Relaxed structures: HgZn2S3

Films of HgZn2S3 with (010) faces were cut to different thicknesses. Each has the bulk's composition, and bare surfaces. Indices refer to the conventional cell of the ordered crystal (Fdd2). The in-plane lattice was held at the bulk's, and all atoms relaxed.

HgZn2S3 (Fdd2), relaxed in PBEsol (VASP):
{"group": "Fdd2", "cell": {"a": 7.829, "b": 23.494, "c": 11.003}, "sites": [["Hg", "16b", 0.0029, 0.3293, 0.5001], ["S", "16b", 0.0011, 0.2417, 0.3663], ["S", "16b", 0.0159, 0.0794, 0.8777], ["S", "16b", 0.0169, 0.4176, 0.8828], ["Zn", "8a", 0, 0, 0.0009], ["Zn", "8a", 0, 0, 0.5008], ["Zn", "16b", 0, 0.3351, 0.0004]]}

The (010) surface of HgZn2S3 (Fdd2), 5.9 Å film, relaxed in r2SCAN (VASP):
12
Lattice="6.7915 0.0051 0 -2.2214 6.4179 0 0 0 16.9996" pbc="T T F"
S 3.515 2.567 6.475
S -1.21 5.467 6.475
Hg 3.123 0.197 6.828
Zn 5.578 3.287 7.008
S 0.23 2.255 8.398
Zn 2.43 3.108 8.5
Zn -2.076 6.315 8.5
S 2.515 5.466 8.602
Zn 3.293 0.076 9.992
Hg 5.408 3.408 10.172
S 3.297 2.261 10.525
S -0.992 5.774 10.525

The (010) surface of HgZn2S3 (Fdd2), 5.9 Å film, relaxed in PBEsol (VASP):
12
Lattice="6.7519 0 0 -2.2133 6.3789 0 0 0 16.9996" pbc="T T F"
S 3.471 2.542 6.471
S -1.208 5.455 6.471
Hg 3.134 0.172 6.889
Zn 5.52 3.279 7.014
S 0.227 2.24 8.388
Zn 2.428 3.076 8.5
Zn -2.054 6.266 8.5
S 2.497 5.43 8.611
Zn 3.251 0.089 9.986
Hg 5.404 3.361 10.111
S 3.275 2.266 10.529
S -1.011 5.732 10.529

The (010) surface of HgZn2S3 (Fdd2), 11.7 Å film, relaxed in r2SCAN (VASP):
24
Lattice="6.7915 0.0051 0 -2.2214 6.4179 0 0 0 22.8733" pbc="T T F"
S 3.446 2.568 6.379
S -1.257 5.529 6.479
Hg 3.113 0.207 6.955
Zn 5.446 3.358 7.036
Zn 2.349 3.183 8.326
S 0.161 2.298 8.352
Zn -2.187 6.348 8.436
S 2.421 5.505 8.662
S 3.399 2.279 10.249
S -1.033 5.747 10.429
Hg -0.999 3.197 10.506
Zn 1.237 6.377 10.496
Hg 2.397 3.199 12.368
S 2.363 5.75 12.445
Zn -2.159 6.375 12.378
S 0.003 2.276 12.624
S -0.974 5.502 14.212
Zn 1.208 6.35 14.438
S 3.557 2.3 14.521
Zn -1.046 3.18 14.547
Zn 2.05 3.355 15.837
Hg 6.508 0.209 15.918
S 2.139 5.532 16.394
S 0.05 2.565 16.494

The (010) surface of HgZn2S3 (Fdd2), 11.7 Å film, relaxed in PBEsol (VASP):
24
Lattice="6.7519 0 0 -2.2133 6.3789 0 0 0 22.8733" pbc="T T F"
S 3.423 2.551 6.406
S -1.249 5.502 6.49
Hg 3.096 0.206 7.011
Zn 5.413 3.339 7.078
Zn 2.341 3.166 8.348
S 0.165 2.283 8.381
Zn -2.169 6.309 8.442
S 2.408 5.473 8.682
S 3.365 2.261 10.269
S -1.032 5.7 10.427
Hg -1.018 3.167 10.495
Zn 1.224 6.33 10.514
Hg 2.358 3.167 12.378
S 2.344 5.7 12.446
Zn -2.152 6.33 12.359
S -0.011 2.261 12.604
S -0.968 5.473 14.191
Zn 1.206 6.309 14.432
S 3.541 2.283 14.492
Zn -1.035 3.166 14.525
Zn 2.037 3.339 15.795
Hg 6.472 0.206 15.862
S 2.127 5.502 16.383
S 0.047 2.551 16.467

The (010) surface of HgZn2S3 (Fdd2), 17.6 Å film, relaxed in r2SCAN (VASP):
36
Lattice="6.7915 0.0051 0 -2.2214 6.4179 0 0 0 28.7469" pbc="T T F"
S 3.412 2.598 6.374
S -1.282 5.553 6.454
Hg 3.079 0.237 6.945
Zn 5.42 3.381 7.001
S 0.143 2.315 8.301
Zn 2.327 3.216 8.331
Zn 4.577 6.375 8.412
S 2.396 5.535 8.648
S 3.353 2.3 10.259
Hg -1.05 3.211 10.418
S -1.054 5.758 10.408
Zn 1.215 6.396 10.485
Hg 2.391 3.196 12.44
S 2.359 5.753 12.425
Zn -2.166 6.38 12.374
S -0.004 2.279 12.519
S -0.972 5.513 14.195
Zn -1.06 3.173 14.373
Zn 1.222 6.387 14.373
S 3.549 2.328 14.552
S 0.131 2.468 16.228
S 2.193 5.52 16.321
Hg -2.172 6.323 16.306
Zn 2.339 3.172 16.373
S 3.291 2.325 18.339
Hg 5.699 3.156 18.329
Zn 1.211 6.39 18.262
S -1.01 5.708 18.488
S 2.411 5.557 20.099
Zn 2.332 3.22 20.335
S 0.145 2.318 20.446
Zn 4.58 6.382 20.416
Zn 5.438 3.405 21.746
Hg 3.071 0.225 21.802
S 3.41 2.607 22.292
S -1.272 5.555 22.373

The (010) surface of HgZn2S3 (Fdd2), 17.6 Å film, relaxed in PBEsol (VASP):
36
Lattice="6.7519 0 0 -2.2133 6.3789 0 0 0 28.7469" pbc="T T F"
S 3.39 2.563 6.411
S -1.272 5.521 6.491
Hg 3.077 0.215 7.018
Zn 5.385 3.354 7.055
S 0.145 2.293 8.347
Zn 2.321 3.176 8.364
Zn -2.189 6.321 8.451
S 2.388 5.486 8.688
S 3.325 2.28 10.294
Hg -1.06 3.185 10.426
S -1.054 5.715 10.438
Zn 1.201 6.347 10.512
S 2.333 5.708 12.442
Zn -2.171 6.344 12.386
S -0.025 2.272 12.525
Hg 2.347 3.171 12.451
S -0.983 5.492 14.203
Zn -1.075 3.167 14.373
Zn 1.196 6.355 14.373
S 3.511 2.318 14.544
S 0.115 2.468 16.222
S 2.18 5.494 16.305
Hg -2.171 6.311 16.296
Zn 2.316 3.161 16.361
Zn 1.205 6.353 18.235
S 3.277 2.312 18.309
Hg -1.087 3.147 18.321
S -1.008 5.68 18.453
S 2.408 5.514 20.059
Zn 2.332 3.185 20.296
S 0.15 2.301 20.4
Zn -2.183 6.334 20.383
Hg 3.075 0.212 21.729
Zn 5.405 3.381 21.692
S 3.388 2.582 22.256
S -1.254 5.525 22.335
